Relaxed structures: SrRhNiSb2

Superlattices of SrRhNiSb2 and SrRhNiBi2 were built with (110) interfaces. Each has n planes of Sb and then n of Bi, and n was varied. Indices refer to the conventional cell of the ordered crystal (P4/nmm). Each stands free: its atoms and lattice relaxed, so the two kinds of layer share one in-plane lattice. The two pure crystals are given unstrained, in the same structure.

SrRhNiSb2 (P4/nmm), relaxed in PBEsol (VASP):
{"group": "P4/nmm", "origin": 2, "cell": {"a": 4.475, "c": 10.319}, "sites": [["Ni", "2c", 0.25, 0.25, 0.3791], ["Rh", "2a", 0.25, 0.75, 0], ["Sb", "2b", 0.25, 0.75, 0.5], ["Sb", "2c", 0.25, 0.25, 0.1356], ["Sr", "2c", 0.25, 0.25, 0.7508]]}

SrRhNiBiSb (P4/nmm), 1 + 1 superlattice, relaxed in PBEsol (VASP):
{"group": "P4/nmm", "origin": 2, "cell": {"a": 4.569, "c": 10.387}, "sites": [["Bi", "2b", 0.25, 0.75, 0.5], ["Ni", "2c", 0.25, 0.25, 0.6334], ["Rh", "2a", 0.25, 0.75, 0], ["Sb", "2c", 0.25, 0.25, 0.8718], ["Sr", "2c", 0.25, 0.25, 0.2404]]}

SrRhNiBiSb (Pma2), 2 + 2 superlattice, relaxed in PBEsol (VASP):
{"group": "Pma2", "cell": {"a": 6.363, "b": 10.355, "c": 6.585}, "sites": [["Bi", "2b", 0, 0.5, 0], ["Bi", "2c", 0.25, 0.1317, 0.2484], ["Ni", "2c", 0.25, 0.3813, 0.2674], ["Ni", "2c", 0.25, 0.6238, 0.7332], ["Rh", "2a", 0, 0, 0.5152], ["Rh", "2a", 0, 0, 0.9836], ["Sb", "2b", 0, 0.5, 0.5012], ["Sb", "2c", 0.25, 0.864, 0.7507], ["Sr", "2c", 0.25, 0.2465, 0.7454], ["Sr", "2c", 0.25, 0.7553, 0.2548]]}

SrRhNiBi2 (P4/nmm), relaxed in PBEsol (VASP):
{"group": "P4/nmm", "origin": 2, "cell": {"a": 4.663, "c": 10.421}, "sites": [["Bi", "2b", 0.25, 0.75, 0.5], ["Bi", "2c", 0.25, 0.25, 0.1334], ["Ni", "2c", 0.25, 0.25, 0.3791], ["Rh", "2a", 0.25, 0.75, 0], ["Sr", "2c", 0.25, 0.25, 0.7581]]}
